Relaxed structures: Cu8Ge

Biaxial strain was applied to Cu8Ge in the (001) plane. Positive strain is tensile. The atoms and the rest of the lattice relaxed, so that the only stress is the imposed one.

Cu8Ge (I4/mmm), -1% biaxial strain in the (001) plane, relaxed in r2SCAN (VASP):
{"group": "I4/mmm", "cell": {"a": 7.539, "c": 3.732}, "sites": [["Cu", "8h", 0.1681, 0.1681, 0.5], ["Cu", "8i", 0, 0.3354, 0], ["Ge", "2a", 0, 0, 0]]}

Cu8Ge (I4/mmm), -1% biaxial strain in the (001) plane, relaxed in PBEsol (GPAW):
{"group": "I4/mmm", "cell": {"a": 7.54, "c": 3.72}, "sites": [["Cu", "8h", 0.1681, 0.1681, 0.5], ["Cu", "8i", 0, 0.3353, 0], ["Ge", "2a", 0, 0, 0]]}

Cu8Ge (I4/mmm), -0.5% biaxial strain in the (001) plane, relaxed in r2SCAN (VASP):
{"group": "I4/mmm", "cell": {"a": 7.577, "c": 3.708}, "sites": [["Cu", "8h", 0.1681, 0.1681, 0.5], ["Cu", "8i", 0, 0.3355, 0], ["Ge", "2a", 0, 0, 0]]}

Cu8Ge (I4/mmm), -0.5% biaxial strain in the (001) plane, relaxed in PBEsol (GPAW):
{"group": "I4/mmm", "cell": {"a": 7.579, "c": 3.696}, "sites": [["Cu", "8h", 0.1682, 0.1682, 0.5], ["Cu", "8i", 0, 0.3353, 0], ["Ge", "2a", 0, 0, 0]]}

Cu8Ge (I4/mmm), +0.5% biaxial strain in the (001) plane, relaxed in r2SCAN (VASP):
{"group": "I4/mmm", "cell": {"a": 7.653, "c": 3.659}, "sites": [["Cu", "8h", 0.1682, 0.1682, 0.5], ["Cu", "8i", 0, 0.3356, 0], ["Ge", "2a", 0, 0, 0]]}

Cu8Ge (I4/mmm), +0.5% biaxial strain in the (001) plane, relaxed in PBEsol (GPAW):
{"group": "I4/mmm", "cell": {"a": 7.655, "c": 3.647}, "sites": [["Cu", "8h", 0.1682, 0.1682, 0.5], ["Cu", "8i", 0, 0.3354, 0], ["Ge", "2a", 0, 0, 0]]}

Cu8Ge (I4/mmm), +1% biaxial strain in the (001) plane, relaxed in r2SCAN (VASP):
{"group": "I4/mmm", "cell": {"a": 7.691, "c": 3.632}, "sites": [["Cu", "8h", 0.1682, 0.1682, 0.5], ["Cu", "8i", 0, 0.3356, 0], ["Ge", "2a", 0, 0, 0]]}

Cu8Ge (I4/mmm), +1% biaxial strain in the (001) plane, relaxed in PBEsol (GPAW):
{"group": "I4/mmm", "cell": {"a": 7.693, "c": 3.62}, "sites": [["Cu", "8h", 0.1683, 0.1683, 0.5], ["Cu", "8i", 0, 0.3355, 0], ["Ge", "2a", 0, 0, 0]]}

Cu8Ge (I4/mmm), +1% biaxial strain in the (001) plane, other dimensions held, relaxed in r2SCAN (VASP):
{"group": "I4/mmm", "cell": {"a": 7.691, "c": 3.684}, "sites": [["Cu", "8h", 0.1682, 0.1682, 0.5], ["Cu", "8i", 0, 0.3357, 0], ["Ge", "2a", 0, 0, 0]]}

Cu8Ge (I4/mmm), +1% biaxial strain in the (001) plane, other dimensions held, relaxed in PBEsol (GPAW):
{"group": "I4/mmm", "cell": {"a": 7.693, "c": 3.672}, "sites": [["Cu", "8h", 0.1683, 0.1683, 0.5], ["Cu", "8i", 0, 0.3355, 0], ["Ge", "2a", 0, 0, 0]]}
